Relaxed structures from a DFT study of La on Al's site in AlN (P63mc)

They can include metastable forms and reference structures, such as a clean host or a free molecule. Learned potentials proposed many of the starting structures, and made any amorphous part.

A periodic cell (Al31LaN32), relaxed in r2SCAN:
64
Lattice="7.7677 2.6908 -4.9791 -1.5535 8.0724 -4.9791 7.7677 2.6908 4.9791" pbc="T T T"
N 4.661 9.898 -8.068
N 7.777 9.883 -8.059
Al 3.122 8.97 -7.464
Al 6.211 8.997 -7.474
N 7.757 6.615 -5.704
N 4.686 6.262 -5.556
N 3.183 8.952 -5.576
N 6.202 9.042 -5.585
N 9.353 9.015 -5.578
N 10.851 11.608 -5.578
La 7.769 4.483 -4.969
Al 3.122 7.165 -4.991
Al 9.33 7.249 -4.994
Al 6.191 7.269 -4.992
Al 7.782 9.842 -4.972
Al 4.671 9.868 -4.956
Al 10.88 9.862 -4.966
Al 12.367 12.512 -4.993
N 1.585 4.504 -3.087
N 4.67 4.479 -3.079
N 10.864 4.468 -3.08
N 3.112 7.172 -3.099
N 6.221 7.17 -3.078
N 9.293 7.157 -3.09
N 12.37 7.199 -3.094
N 4.657 9.828 -3.088
N 7.772 9.819 -3.097
N 10.87 9.868 -3.068
N 13.931 9.904 -3.094
N 7.766 4.485 -2.65
Al 3.106 3.584 -2.486
Al 1.568 6.285 -2.488
Al 4.66 6.277 -2.506
Al 10.848 6.265 -2.494
Al 3.107 8.951 -2.488
Al 6.215 8.971 -2.485
Al 9.328 8.955 -2.486
Al 12.421 8.972 -2.478
Al 6.174 3.574 -2.364
Al 9.357 3.567 -2.359
Al 7.758 6.32 -2.364
N 1.853 0.723 -0.727
N 13.683 6.118 -0.724
N 3.081 3.571 -0.584
N 10.804 6.249 -0.605
N 4.652 6.282 -0.607
N 9.373 8.911 -0.597
N 6.213 9 -0.584
N 6.157 3.586 -0.483
N 9.349 3.57 -0.479
N 7.738 6.327 -0.483
Al 3.196 1.761 -0.012
Al 4.613 4.506 0.012
Al 7.757 4.49 -0.013
Al 10.902 4.482 0.008
Al 12.334 7.147 -0.013
Al 6.17 7.205 0.012
Al 9.323 7.164 0.023
Al 7.84 9.804 -0.013
N 10.918 4.504 1.883
N 7.761 4.487 1.97
Al 9.387 3.549 2.411
Al 6.14 3.557 2.416
Al 7.756 6.356 2.415

A periodic cell (Al31LaN32, charge +2), relaxed in r2SCAN:
64
Lattice="7.7677 2.6908 -4.9791 -1.5535 8.0724 -4.9791 7.7677 2.6908 4.9791" pbc="T T T"
N 7.776 9.847 -8.051
N 4.649 9.86 -8.052
Al 6.205 8.987 -7.473
N 7.776 6.815 -5.762
N 4.715 6.252 -5.558
N 3.138 8.941 -5.574
N 6.19 9.07 -5.582
N 9.345 9.052 -5.588
N 10.853 11.628 -5.572
La 7.754 4.752 -5.052
Al 3.118 7.151 -4.987
Al 6.129 7.335 -4.966
Al 9.409 7.321 -4.965
Al 4.637 9.875 -4.96
Al 7.77 9.872 -4.968
Al 10.898 9.876 -4.96
Al 12.402 12.468 -4.958
N 1.601 4.506 -3.114
N 4.668 4.464 -3.067
N 10.864 4.455 -3.071
N 6.233 7.148 -3.086
N 9.293 7.141 -3.09
N 3.127 7.165 -3.101
N 12.394 7.169 -3.075
N 4.658 9.828 -3.085
N 7.766 9.824 -3.09
N 10.872 9.844 -3.069
N 13.933 9.895 -3.111
N 7.76 4.423 -2.782
Al 3.104 3.57 -2.486
Al 10.862 6.247 -2.492
Al 1.582 6.287 -2.504
Al 4.656 6.26 -2.493
Al 3.109 8.939 -2.486
Al 6.215 8.962 -2.481
Al 9.323 8.955 -2.485
Al 12.426 8.957 -2.488
Al 10.876 11.635 -2.485
Al 6.158 3.532 -2.393
Al 9.366 3.53 -2.397
Al 7.762 6.309 -2.375
N 1.727 0.738 -0.644
N 3.065 3.564 -0.576
N 13.795 6.112 -0.641
N 10.852 6.246 -0.606
N 4.645 6.261 -0.6
N 9.357 8.922 -0.603
N 6.216 8.955 -0.591
N 6.175 3.591 -0.508
N 9.322 3.593 -0.51
N 7.754 6.273 -0.499
Al 3.176 1.757 0.021
Al 4.627 4.489 0.018
Al 7.753 4.466 0.035
Al 10.888 4.474 0.019
Al 12.35 7.148 0.025
Al 6.166 7.174 -0.006
Al 9.349 7.164 -0.006
Al 7.804 9.774 0.013
N 10.892 4.479 1.908
N 7.758 4.51 2.021
Al 7.766 6.399 2.317
Al 6.16 3.539 2.436
Al 9.363 3.538 2.437

A periodic cell (Al31LaN32, charge -2), relaxed in r2SCAN:
64
Lattice="7.7677 2.6908 -4.9791 -1.5535 8.0724 -4.9791 7.7677 2.6908 4.9791" pbc="T T T"
N 4.656 9.898 -8.037
N 7.772 9.884 -8.05
Al 6.206 9.02 -7.457
Al 3.151 8.943 -7.433
N 7.776 6.756 -5.633
N 9.386 9.03 -5.555
N 6.181 9.077 -5.564
N 10.854 11.574 -5.555
N 4.645 6.287 -5.456
N 3.181 8.974 -5.542
La 7.688 4.532 -5.161
Al 3.091 7.184 -4.957
Al 6.175 7.298 -4.958
Al 9.351 7.274 -4.953
Al 7.796 9.845 -4.982
Al 12.358 12.481 -4.953
Al 10.906 9.848 -4.91
Al 4.659 9.921 -4.921
N 12.28 7.162 -3.157
N 13.92 10.001 -3.157
N 1.506 4.47 -3.059
N 10.861 4.472 -3.07
N 3.078 7.192 -3.071
N 9.291 7.162 -3.057
N 7.81 9.793 -3.107
N 4.649 9.915 -3.059
N 4.615 4.489 -3.048
N 6.188 7.212 -3.049
N 10.932 9.833 -3.009
N 7.734 4.503 -2.746
Al 3.049 3.569 -2.49
Al 1.546 6.26 -2.464
Al 4.63 6.295 -2.502
Al 10.827 6.261 -2.477
Al 9.366 8.944 -2.454
Al 3.118 8.984 -2.464
Al 6.201 9.029 -2.491
Al 6.163 3.597 -2.405
Al 9.322 3.587 -2.426
Al 7.734 6.317 -2.405
Al 12.613 8.862 -2.387
N 1.889 0.702 -0.736
N 13.573 6.032 -0.653
N 3.059 3.563 -0.599
N 9.366 3.561 -0.555
N 4.653 6.282 -0.61
N 10.766 6.253 -0.584
N 9.354 8.901 -0.563
N 6.211 9.022 -0.6
N 6.159 3.611 -0.527
N 7.72 6.312 -0.527
Al 3.176 1.766 0.003
Al 4.602 4.495 -0.013
Al 7.784 4.474 -0.031
Al 10.907 4.47 -0.002
Al 12.303 7.148 0.021
Al 6.176 7.219 -0.013
Al 7.826 9.819 0.002
Al 9.273 7.148 0.059
N 7.905 4.405 1.859
N 10.958 4.484 1.873
Al 9.444 3.516 2.405
Al 6.134 3.781 2.508
Al 7.561 6.25 2.508

A periodic cell (Al31LaN32, charge -2, atomic moments summing to 0.8 μB), relaxed in r2SCAN:
64
Lattice="7.7677 2.6908 -4.9791 -1.5535 8.0724 -4.9791 7.7677 2.6908 4.9791" pbc="T T T"
N 4.65 9.878 -8.04
N 7.773 9.868 -8.037
Al 6.206 8.992 -7.451
Al 3.115 8.963 -7.436
N 0.422 8.727 -5.689
N 7.744 6.78 -5.65
N 3.198 8.968 -5.551
N 9.376 9.031 -5.557
N 6.18 9.078 -5.568
N 10.846 11.579 -5.556
N 4.665 6.276 -5.508
La 7.761 4.485 -5.226
Al 0.071 7.11 -4.961
Al 3.101 7.179 -4.97
Al 9.328 7.267 -4.953
Al 7.783 9.857 -4.98
Al 12.349 12.503 -4.951
Al 6.172 7.304 -4.946
Al 4.665 9.915 -4.946
Al 10.889 9.857 -4.926
N 1.544 4.502 -3.081
N 10.876 4.479 -3.057
N 3.092 7.184 -3.079
N 9.307 7.177 -3.062
N 12.368 7.186 -3.101
N 7.79 9.822 -3.108
N 4.64 9.865 -3.082
N 13.94 9.915 -3.103
N 4.611 4.489 -3.042
N 6.186 7.218 -3.043
N 10.899 9.852 -3.026
N 7.745 4.497 -2.759
Al -0.043 3.619 -2.48
Al 3.044 3.558 -2.46
Al 1.557 6.275 -2.461
Al 4.641 6.29 -2.485
Al 10.854 6.274 -2.471
Al 3.111 8.969 -2.46
Al 6.208 9.042 -2.458
Al 9.331 8.963 -2.457
Al 6.174 3.594 -2.432
Al 9.317 3.59 -2.427
Al 7.743 6.309 -2.434
Al 12.485 8.936 -2.432
N 13.53 6.045 -0.666
N 3.07 3.574 -0.561
N 4.649 6.284 -0.589
N 10.762 6.254 -0.588
N 9.367 8.892 -0.572
N 6.206 9.006 -0.559
N 6.149 3.605 -0.547
N 9.346 3.573 -0.548
N 7.719 6.327 -0.549
Al 3.2 1.765 0.02
Al 4.621 4.499 0.014
Al 7.755 4.492 -0.048
Al 10.889 4.476 0.001
Al 9.28 7.147 0.033
Al 12.293 7.148 0.034
Al 6.18 7.201 0.013
N 7.787 4.48 1.838
N 10.92 4.488 1.873
Al 6.172 3.608 2.505
Al 9.365 3.558 2.455

A periodic cell (Al31LaN32, charge -4), relaxed in r2SCAN:
64
Lattice="7.7677 2.6908 -4.9791 -1.5535 8.0724 -4.9791 7.7677 2.6908 4.9791" pbc="T T T"
N 4.608 9.846 -7.97
N 7.797 9.706 -7.796
Al 2.983 8.984 -7.356
Al 6.171 8.956 -7.404
N 0.553 8.65 -6.213
N 7.726 6.687 -5.64
N 4.656 6.28 -5.512
N 3.129 8.968 -5.457
N 6.111 9.013 -5.546
N 9.439 8.952 -5.512
N 10.947 11.565 -5.512
La 8.028 4.328 -5.367
Al 7.78 9.79 -5.133
Al 4.57 4.472 -4.921
Al 3.094 7.182 -4.917
Al 9.315 7.182 -4.886
Al 6.179 7.258 -4.921
Al 4.627 9.89 -4.922
Al 10.9 9.851 -4.879
Al 12.417 12.557 -4.886
Al 0.062 7.318 -4.843
N 7.746 9.735 -3.268
N 1.584 4.471 -3.062
N 12.383 7.227 -3.076
N 4.688 9.846 -3.062
N 13.914 9.879 -3.075
N 4.633 4.496 -3.026
N 3.126 7.164 -3.026
N 6.19 7.194 -3.025
N 9.312 7.232 -2.992
N 10.85 9.881 -2.984
Al 9.333 3.58 -2.772
N 11.027 4.54 -2.819
N 7.714 4.517 -2.636
Al 3.084 3.536 -2.459
Al -0.008 3.662 -2.505
Al 6.247 9.016 -2.458
Al 6.183 3.573 -2.427
Al 1.608 6.217 -2.394
Al 4.67 6.273 -2.436
Al 7.765 6.313 -2.426
Al 10.864 6.323 -2.426
Al 3.186 8.952 -2.394
Al 12.405 8.982 -2.432
Al 9.248 9.068 -2.379
N 13.603 6.106 -0.66
N 3.075 3.543 -0.562
N 10.785 6.344 -0.567
N 6.235 9.018 -0.561
N 6.121 3.576 -0.527
N 9.356 3.566 -0.456
N 4.671 6.272 -0.543
N 7.731 6.365 -0.526
N 9.333 8.949 -0.479
Al 7.746 4.497 -0.168
Al 10.946 4.511 -0.153
Al 4.601 4.471 0.029
Al 6.195 7.233 0.03
Al 3.013 1.668 0.137
Al 9.284 7.192 0.057
N 10.977 4.569 1.711
N 7.703 4.522 1.828
Al 9.4 3.542 2.033
Al 6.146 3.557 2.476

A periodic cell (Al31LaN32, charge -4, atomic moments summing to 0.8 μB), relaxed in r2SCAN:
64
Lattice="7.7677 2.6908 -4.9791 -1.5535 8.0724 -4.9791 7.7677 2.6908 4.9791" pbc="T T T"
N 4.626 9.858 -7.983
N 7.789 9.705 -7.83
Al 3.038 8.97 -7.374
Al 6.175 8.96 -7.406
N 0.486 8.686 -6.155
N 7.76 6.734 -5.597
N 4.649 6.284 -5.474
N 3.135 8.973 -5.471
N 6.117 9.025 -5.541
N 9.444 8.977 -5.523
N 10.929 11.55 -5.523
La 7.923 4.393 -5.312
Al 7.787 9.801 -5.127
Al 4.563 4.468 -4.917
Al 3.088 7.185 -4.92
Al 9.344 7.228 -4.896
Al 6.179 7.268 -4.917
Al 10.917 9.842 -4.874
Al 4.63 9.904 -4.906
Al 12.395 12.511 -4.896
Al 0.087 7.335 -4.845
N 7.777 9.744 -3.257
N 12.345 7.211 -3.108
N 13.909 9.921 -3.108
N 1.535 4.438 -3.04
N 4.612 4.492 -3.016
N 3.112 7.172 -3.033
N 6.183 7.213 -3.016
N 9.311 7.209 -3.004
N 4.692 9.905 -3.04
N 10.889 9.857 -2.973
N 11.025 4.547 -2.851
Al 9.354 3.568 -2.691
N 7.7 4.523 -2.703
Al 3.061 3.524 -2.464
Al 6.246 9.039 -2.464
Al 6.172 3.584 -2.424
Al 1.593 6.206 -2.407
Al 4.656 6.28 -2.446
Al 7.75 6.316 -2.423
Al 10.863 6.316 -2.427
Al 12.492 8.932 -2.401
Al 3.19 8.971 -2.407
Al 9.285 9.028 -2.394
N 3.058 3.525 -0.561
N 9.372 3.558 -0.589
N 13.582 6.056 -0.619
N 4.675 6.269 -0.559
N 10.777 6.333 -0.562
N 6.243 9.04 -0.561
N 6.136 3.582 -0.537
N 7.733 6.348 -0.537
N 9.332 8.942 -0.491
Al 7.771 4.482 -0.161
Al 10.94 4.499 -0.148
Al 4.601 4.463 0.014
Al 6.202 7.236 0.014
Al 3.012 1.636 0.133
Al 9.273 7.182 0.074
N 10.984 4.536 1.722
N 7.807 4.462 1.767
Al 9.423 3.528 2.086
Al 6.155 3.685 2.512
Al 7.653 6.28 2.512

A periodic cell (Al31LaN32, charge -3, atomic moments summing to 0.4 μB), relaxed in r2SCAN:
64
Lattice="7.7677 2.6908 -4.9791 -1.5535 8.0724 -4.9791 7.7677 2.6908 4.9791" pbc="T T T"
N 4.65 9.881 -8.026
N 7.77 9.874 -8.04
Al 3.136 8.943 -7.421
Al 6.204 9.004 -7.447
N 0.417 8.727 -5.722
N 7.745 6.817 -5.604
N 6.169 9.088 -5.559
N 4.639 6.289 -5.454
N 3.193 8.977 -5.533
N 9.391 9.031 -5.548
N 10.853 11.565 -5.548
La 7.744 4.496 -5.258
Al 0.061 7.119 -4.964
Al 3.085 7.186 -4.955
Al 7.791 9.845 -4.983
Al 6.162 7.309 -4.93
Al 9.331 7.27 -4.936
Al 10.903 9.847 -4.897
Al 4.66 9.937 -4.92
Al 12.348 12.498 -4.936
N 1.505 4.478 -3.059
N 10.868 4.476 -3.061
N 3.071 7.194 -3.066
N 12.31 7.156 -3.145
N 7.808 9.799 -3.111
N 4.64 9.908 -3.06
N 13.937 9.976 -3.145
N 4.589 4.495 -3.029
N 6.169 7.23 -3.029
N 9.302 7.174 -3.047
N 10.933 9.831 -2.997
N 7.732 4.502 -2.759
Al 3.022 3.554 -2.468
Al 1.542 6.258 -2.452
Al 4.623 6.299 -2.485
Al 10.839 6.268 -2.468
Al 3.118 8.986 -2.452
Al 6.199 9.057 -2.468
Al 6.162 3.598 -2.442
Al 9.312 3.591 -2.445
Al 7.731 6.315 -2.443
Al 12.623 8.855 -2.378
Al 9.357 8.953 -2.442
N 3.053 3.564 -0.578
N 6.144 3.61 -0.561
N 9.368 3.558 -0.578
N 13.5 6.025 -0.624
N 4.649 6.283 -0.595
N 7.71 6.325 -0.562
N 10.746 6.255 -0.58
N 9.356 8.888 -0.554
N 6.205 9.024 -0.577
Al 7.773 4.48 -0.077
Al 3.185 1.766 0.015
Al 4.607 4.492 -0.005
Al 10.902 4.472 -0.004
Al 6.178 7.215 -0.005
Al 12.284 7.151 0.049
Al 9.256 7.138 0.059
N 7.887 4.417 1.769
N 10.95 4.481 1.869
Al 9.404 3.537 2.417
Al 6.174 3.748 2.545
Al 7.604 6.231 2.544

A periodic cell (Al31LaN32, charge -3, atomic moments summing to 1.2 μB), relaxed in r2SCAN:
64
Lattice="7.7677 2.6908 -4.9791 -1.5535 8.0724 -4.9791 7.7677 2.6908 4.9791" pbc="T T T"
N 4.648 9.866 -8.037
N 7.769 9.861 -8.031
Al 3.106 8.951 -7.44
Al 6.208 8.979 -7.449
N 7.734 6.762 -5.604
N 0.411 8.73 -5.632
N 3.193 8.964 -5.557
N 9.38 9.025 -5.556
N 6.181 9.081 -5.564
N 10.854 11.577 -5.556
N 4.654 6.28 -5.492
La 7.766 4.482 -5.168
Al 0.068 7.101 -4.953
Al 3.092 7.182 -4.965
Al 7.789 9.862 -4.97
Al 6.162 7.313 -4.927
Al 9.328 7.264 -4.948
Al 4.658 9.918 -4.943
Al 10.896 9.851 -4.917
Al 12.352 12.503 -4.948
N 1.531 4.517 -3.086
N 10.878 4.484 -3.052
N 3.083 7.187 -3.072
N 9.314 7.183 -3.057
N 12.377 7.171 -3.087
N 7.807 9.838 -3.106
N 4.619 9.867 -3.087
N 13.959 9.91 -3.087
N 4.577 4.486 -3.03
N 6.169 7.245 -3.03
N 10.917 9.841 -3.021
N 7.735 4.502 -2.691
Al 1.552 6.271 -2.461
Al 4.636 6.291 -2.478
Al 10.861 6.276 -2.469
Al 3.112 8.972 -2.461
Al 9.335 8.976 -2.461
Al 2.981 3.521 -2.434
Al 6.134 3.581 -2.442
Al 9.335 3.578 -2.437
Al 7.731 6.348 -2.442
Al 12.521 8.914 -2.416
Al 6.207 9.11 -2.434
N 6.116 3.586 -0.583
N 9.373 3.556 -0.584
N 13.544 6.063 -0.627
N 10.759 6.248 -0.584
N 4.652 6.281 -0.581
N 7.718 6.361 -0.582
N 9.367 8.894 -0.577
N 3.077 3.582 -0.537
N 6.202 8.995 -0.537
Al 7.749 4.493 -0.193
Al 3.204 1.77 0.026
Al 4.626 4.495 0.03
Al 10.887 4.465 0.01
Al 9.273 7.148 0.036
Al 6.185 7.197 0.03
Al 12.281 7.149 0.051
N 7.763 4.485 1.645
N 10.917 4.462 1.873
Al 6.248 3.632 2.513
Al 9.274 3.613 2.49
Al 7.745 6.223 2.514

A periodic cell (Al31LaN32, charge -1, atomic moments summing to 0.4 μB), relaxed in r2SCAN:
64
Lattice="7.7677 2.6908 -4.9791 -1.5535 8.0724 -4.9791 7.7677 2.6908 4.9791" pbc="T T T"
N 4.656 9.894 -8.046
N 7.772 9.882 -8.048
Al 6.207 9.008 -7.459
Al 3.131 8.96 -7.441
N 7.775 6.725 -5.666
N 3.175 8.966 -5.553
N 9.37 9.03 -5.561
N 6.185 9.068 -5.57
N 10.846 11.587 -5.561
N 4.665 6.276 -5.505
La 7.695 4.527 -5.094
Al 3.104 7.176 -4.968
Al 6.182 7.294 -4.973
Al 9.346 7.273 -4.964
Al 7.785 9.85 -4.975
Al 12.356 12.486 -4.963
Al 4.658 9.9 -4.937
Al 10.89 9.857 -4.935
N 1.54 4.488 -3.072
N 4.639 4.485 -3.062
N 10.863 4.473 -3.069
N 3.095 7.182 -3.08
N 6.203 7.193 -3.062
N 9.294 7.165 -3.067
N 12.332 7.186 -3.117
N 7.787 9.809 -3.099
N 4.651 9.875 -3.072
N 13.924 9.944 -3.118
N 10.901 9.851 -3.032
N 7.745 4.497 -2.71
Al 3.075 3.579 -2.484
Al 1.556 6.276 -2.469
Al 4.646 6.286 -2.498
Al 10.837 6.266 -2.48
Al 3.11 8.968 -2.469
Al 6.206 9.001 -2.484
Al 9.341 8.952 -2.463
Al 6.17 3.588 -2.387
Al 9.329 3.583 -2.399
Al 7.745 6.315 -2.387
Al 12.494 8.931 -2.432
N 1.863 0.718 -0.725
N 13.599 6.048 -0.687
N 3.07 3.572 -0.586
N 4.651 6.284 -0.602
N 10.775 6.254 -0.591
N 9.358 8.912 -0.574
N 6.209 9.008 -0.586
N 6.157 3.602 -0.507
N 9.351 3.57 -0.52
N 7.726 6.32 -0.507
Al 3.176 1.765 0.002
Al 4.61 4.502 0.005
Al 7.766 4.485 -0.017
Al 10.897 4.477 0.004
Al 12.309 7.143 0.006
Al 6.174 7.21 0.005
Al 9.291 7.161 0.042
Al 7.827 9.82 0.002
N 7.826 4.451 1.923
N 10.934 4.495 1.88
Al 9.413 3.534 2.417
Al 6.13 3.647 2.472
Al 7.674 6.321 2.472

A periodic cell (Al31LaN32, charge +1, atomic moments summing to 0.8 μB), relaxed in r2SCAN:
64
Lattice="7.7677 2.6908 -4.9791 -1.5535 8.0724 -4.9791 7.7677 2.6908 4.9791" pbc="T T T"
N 4.664 9.904 -8.07
N 7.778 9.883 -8.057
Al 3.115 8.97 -7.466
Al 6.219 8.996 -7.474
N 7.785 6.578 -5.668
N 4.698 6.251 -5.561
N 3.163 8.956 -5.582
N 6.209 9.024 -5.586
N 9.34 9.006 -5.577
N 10.824 11.599 -5.587
La 7.607 4.427 -5.035
Al 3.122 7.17 -4.992
Al 9.353 7.244 -4.977
Al 6.193 7.267 -4.974
Al 10.87 9.848 -4.967
Al 4.667 9.855 -4.975
Al 7.777 9.853 -4.968
Al 12.351 12.43 -4.974
N 1.583 4.504 -3.091
N 4.679 4.476 -3.084
N 10.877 4.473 -3.076
N 3.118 7.16 -3.103
N 6.227 7.172 -3.076
N 9.299 7.173 -3.083
N 12.365 7.199 -3.104
N 4.655 9.814 -3.105
N 7.771 9.837 -3.086
N 10.878 9.872 -3.072
N 13.95 9.9 -3.087
N 7.78 4.499 -2.732
Al 3.104 3.583 -2.484
Al 1.57 6.287 -2.489
Al 4.667 6.282 -2.5
Al 10.839 6.268 -2.502
Al 3.103 8.938 -2.501
Al 6.219 8.972 -2.489
Al 9.33 8.965 -2.488
Al 12.426 8.975 -2.488
Al 6.181 3.578 -2.364
Al 9.36 3.574 -2.389
Al 7.769 6.324 -2.385
N 13.542 6.02 -0.781
N 1.794 0.779 -0.683
N 3.097 3.582 -0.59
N 10.785 6.243 -0.61
N 4.655 6.289 -0.604
N 9.363 8.932 -0.599
N 6.212 9.005 -0.583
N 6.177 3.591 -0.489
N 9.325 3.574 -0.504
N 7.74 6.317 -0.501
Al 3.183 1.781 -0.002
Al 4.619 4.513 0.001
Al 7.761 4.495 0.005
Al 10.872 4.472 0.008
Al 6.182 7.198 0.012
Al 9.307 7.177 0.016
Al 12.264 7.165 0.006
Al 7.836 9.82 0.001
N 10.907 4.501 1.884
N 7.744 4.483 1.993
Al 6.117 3.538 2.333
Al 9.381 3.56 2.431
Al 7.769 6.355 2.42

A periodic cell (Al31LaN32, charge -1, atomic moments summing to 0.5 μB), relaxed in r2SCAN:
64
Lattice="7.7677 2.6908 -4.9791 -1.5535 8.0724 -4.9791 7.7677 2.6908 4.9791" pbc="T T T"
N 4.641 9.874 -8.031
N 7.781 9.878 -8.044
Al 3.108 8.962 -7.458
Al 6.205 8.996 -7.473
N 7.743 6.624 -5.742
N 4.648 6.283 -5.564
N 3.181 8.952 -5.566
N 6.204 9.042 -5.578
N 9.365 9.017 -5.575
N 10.908 11.646 -5.56
Al 3.092 7.172 -4.981
Al 6.188 7.248 -5.019
Al 9.309 7.245 -5.005
Al 7.79 9.835 -4.968
Al 4.668 9.863 -4.952
Al 10.891 9.886 -4.969
Al 12.492 12.596 -4.982
La 7.847 4.481 -4.875
N 1.586 4.506 -3.09
N 4.668 4.474 -3.082
N 10.858 4.468 -3.081
N 6.219 7.141 -3.11
N 3.113 7.178 -3.087
N 9.284 7.159 -3.09
N 12.364 7.202 -3.098
N 4.661 9.837 -3.089
N 7.761 9.811 -3.105
N 10.852 9.864 -3.068
N 13.918 9.896 -3.1
Al 3.102 3.582 -2.489
N 7.764 4.471 -2.525
Al 1.57 6.283 -2.485
Al 4.66 6.269 -2.507
Al 10.843 6.271 -2.493
Al 6.208 8.941 -2.509
Al 3.123 8.964 -2.467
Al 9.309 8.958 -2.472
Al 12.405 8.974 -2.48
Al 6.164 3.551 -2.355
Al 7.749 6.319 -2.355
Al 9.369 3.549 -2.331
N 1.892 0.731 -0.77
N 13.692 6.189 -0.74
N 3.073 3.572 -0.588
N 4.641 6.262 -0.611
N 10.8 6.264 -0.605
N 6.212 8.894 -0.647
N 9.329 8.931 -0.581
N 6.134 3.572 -0.478
N 9.391 3.559 -0.466
N 7.745 6.329 -0.479
Al 7.763 4.479 -0.084
Al 3.204 1.76 -0.022
Al 4.602 4.497 0.018
Al 10.936 4.493 0.012
Al 6.165 7.171 0.009
Al 9.313 7.179 0.025
Al 12.345 7.165 -0.023
Al 7.744 9.835 -0.022
N 7.766 4.487 1.918
N 10.919 4.508 1.877
Al 6.158 3.58 2.423
Al 9.377 3.555 2.391
Al 7.75 6.34 2.405

A periodic cell (Al77LaN78), relaxed in r2SCAN:
156
Lattice="10.8748 2.6908 4.9791 6.2141 5.3816 -9.9581 -1.5535 8.0724 9.9581" pbc="T T T"
N 6.211 7.18 -7.613
Al 7.805 6.262 -7.329
N 4.611 6.257 -5.462
N 7.807 6.26 -5.458
N 10.868 6.276 -5.549
Al 6.209 7.181 -5.009
Al 12.417 7.169 -4.966
Al 4.655 4.469 -4.928
Al 7.767 4.475 -4.921
Al 9.338 7.182 -4.924
N 6.214 7.18 -3.08
N 12.428 7.176 -3.06
N 15.532 7.194 -3.067
N 10.873 9.873 -3.063
N 13.989 9.86 -3.069
N 4.665 4.477 -3.039
N 7.771 4.473 -3.031
N 9.34 7.179 -3.034
N 7.781 9.865 -3.043
Al 3.105 3.586 -2.476
Al 6.214 3.578 -2.463
Al 4.666 6.286 -2.485
Al 7.763 6.286 -2.492
Al 10.883 6.272 -2.454
Al 13.982 6.277 -2.479
Al 6.214 8.967 -2.484
Al 9.33 8.973 -2.461
Al 12.422 8.972 -2.474
Al 15.493 8.951 -2.352
N 3.089 3.578 -0.569
N 6.209 3.584 -0.571
N 4.665 6.28 -0.58
N 7.761 6.287 -0.594
N 13.99 6.278 -0.588
N 6.213 8.97 -0.577
N 9.334 8.96 -0.572
N 12.425 8.977 -0.579
N 7.82 11.599 -0.572
N 4.666 11.693 -0.568
N 10.89 11.654 -0.575
N 13.988 11.661 -0.574
N 10.884 6.269 -0.549
Al 3.204 1.767 0.007
Al 4.654 4.488 0.011
Al 7.753 4.5 -0.006
Al 3.135 7.204 0.019
Al 6.213 7.178 0.012
Al 9.314 7.174 -0.005
Al 12.446 7.184 -0.001
Al 7.78 9.834 0.02
Al 4.67 9.884 0.015
Al 10.875 9.865 0.019
Al 6.292 12.497 0.009
Al 9.341 12.549 0.015
Al 12.434 12.556 0.016
Al 10.88 4.483 0.058
Al 13.959 9.878 0.051
N 3.099 1.786 1.917
N 1.534 4.484 1.912
N 4.639 4.484 1.91
N 7.727 4.503 1.877
N 3.115 7.183 1.916
N 6.208 7.182 1.914
N 9.288 7.198 1.878
N 12.46 7.201 1.881
N 4.662 9.884 1.915
N 7.76 9.872 1.916
N 10.874 9.865 1.919
N 13.978 9.883 1.936
N 12.423 12.55 1.914
N 6.217 12.577 1.917
N 9.321 12.558 1.918
N 15.526 12.566 1.943
N 10.876 4.486 2.001
Al 9.242 3.549 2.439
Al 10.874 6.368 2.44
Al 3.09 3.585 2.504
Al 6.193 3.591 2.503
Al 1.562 6.286 2.502
Al 4.66 6.278 2.502
Al 7.762 6.282 2.491
Al 3.114 8.974 2.502
Al 6.21 8.975 2.503
Al 9.313 8.982 2.505
Al 12.433 8.984 2.515
Al 4.66 11.678 2.505
Al 7.768 11.662 2.51
Al 10.872 11.659 2.51
Al 13.977 11.67 2.523
Al 9.326 14.35 2.512
Al 12.425 14.338 2.51
N 9.015 3.418 4.271
N 10.873 6.629 4.272
N 3.079 3.584 4.407
N 6.129 3.581 4.401
N 1.57 6.282 4.398
N 4.66 6.281 4.403
N 7.779 6.271 4.402
N 3.117 8.971 4.395
N 6.212 8.973 4.404
N 9.286 9.04 4.403
N 12.46 9.042 4.41
N 4.66 11.669 4.41
N 7.756 11.677 4.409
N 10.859 11.658 4.408
N 13.992 11.683 4.418
N 12.385 14.29 4.406
N -0.01 3.645 4.494
Al 1.557 4.502 5.03
Al 4.618 4.491 4.998
Al 7.67 4.46 4.981
La 10.88 4.483 5.014
Al 3.113 7.184 4.995
Al 6.215 7.177 4.989
Al 9.294 7.269 4.98
Al 12.449 7.269 4.986
Al 1.568 9.87 4.972
Al 4.662 9.87 4.992
Al 7.746 9.897 5.002
Al 10.871 9.876 4.995
Al 12.412 12.528 5.006
Al 9.314 12.559 5.003
Al 13.913 15.188 4.985
N 0.009 7.139 6.858
N 3.112 7.18 6.897
N 6.223 7.173 6.889
N 9.331 7.174 6.887
N 1.592 9.882 6.856
N 4.673 9.866 6.887
N 7.767 9.874 6.901
N 10.877 9.869 6.898
N 9.323 12.557 6.904
N 12.425 12.551 6.905
Al 0.08 8.927 7.418
Al 1.566 6.272 7.492
Al 4.666 6.282 7.485
Al 7.776 6.276 7.481
Al 3.126 8.972 7.484
Al 6.219 8.967 7.48
Al 9.321 8.974 7.479
Al 7.776 11.663 7.507
Al 10.871 11.659 7.499
Al 10.87 6.327 7.605
N 0.309 8.797 9.25
N 3.191 8.961 9.382
N 6.234 8.965 9.375
N 9.325 8.968 9.37
N 7.774 11.667 9.411
N 10.873 11.659 9.404
Al 9.303 7.194 10.012
Al 10.882 9.85 9.955
Al 4.702 9.869 9.982
Al 7.778 9.857 9.957
N 7.765 9.832 11.84
N 4.666 9.868 11.881
Al 9.324 8.979 12.463
